Relaxed structures: K3Sb

In K3Sb, every K atom was replaced by Na or Cs. Each began in the structure of K3Sb, and the atoms and the lattice relaxed within its symmetry.

K3Sb (P63/mmc), relaxed in LDA (GPAW):
{"group": "P6_3/mmc", "cell": {"a": 5.871, "c": 10.398}, "sites": [["K", "2b", 0, 0, 0.25], ["K", "4f", "1/3", "2/3", 0.583], ["Sb", "2c", "1/3", "2/3", 0.25]]}

K3Sb (P63/mmc), relaxed in PBE+D3 (CP2K):
{"group": "P6_3/mmc", "cell": {"a": 6.116, "c": 10.753}, "sites": [["K", "2b", 0, 0, 0.25], ["K", "4f", "1/3", "2/3", 0.5797], ["Sb", "2c", "1/3", "2/3", 0.25]]}

Na3Sb (P63/mmc), relaxed in LDA (GPAW):
{"group": "P6_3/mmc", "cell": {"a": 5.21, "c": 9.258}, "sites": [["Na", "2b", 0, 0, 0.25], ["Na", "4f", "1/3", "2/3", 0.5831], ["Sb", "2c", "1/3", "2/3", 0.25]]}

Cs3Sb (P63/mmc), relaxed in r2SCAN (VASP):
{"group": "P6_3/mmc", "cell": {"a": 6.645, "c": 11.772}, "sites": [["Cs", "2b", 0, 0, 0.25], ["Cs", "4f", "1/3", "2/3", 0.5836], ["Sb", "2c", "1/3", "2/3", 0.25]]}

Cs3Sb (P63/mmc), relaxed in PBEsol (VASP):
{"group": "P6_3/mmc", "cell": {"a": 6.508, "c": 11.566}, "sites": [["Cs", "2b", 0, 0, 0.25], ["Cs", "4f", "1/3", "2/3", 0.5835], ["Sb", "2c", "1/3", "2/3", 0.25]]}

Cs3Sb (P63/mmc), relaxed in LDA (GPAW):
{"group": "P6_3/mmc", "cell": {"a": 6.346, "c": 11.308}, "sites": [["Cs", "2b", 0, 0, 0.25], ["Cs", "4f", "1/3", "2/3", 0.5847], ["Sb", "2c", "1/3", "2/3", 0.25]]}

Cs3Sb (P63/mmc), relaxed in PBE+D3 (CP2K):
{"group": "P6_3/mmc", "cell": {"a": 6.711, "c": 11.802}, "sites": [["Cs", "2b", 0, 0, 0.25], ["Cs", "4f", "1/3", "2/3", 0.5813], ["Sb", "2c", "1/3", "2/3", 0.25]]}
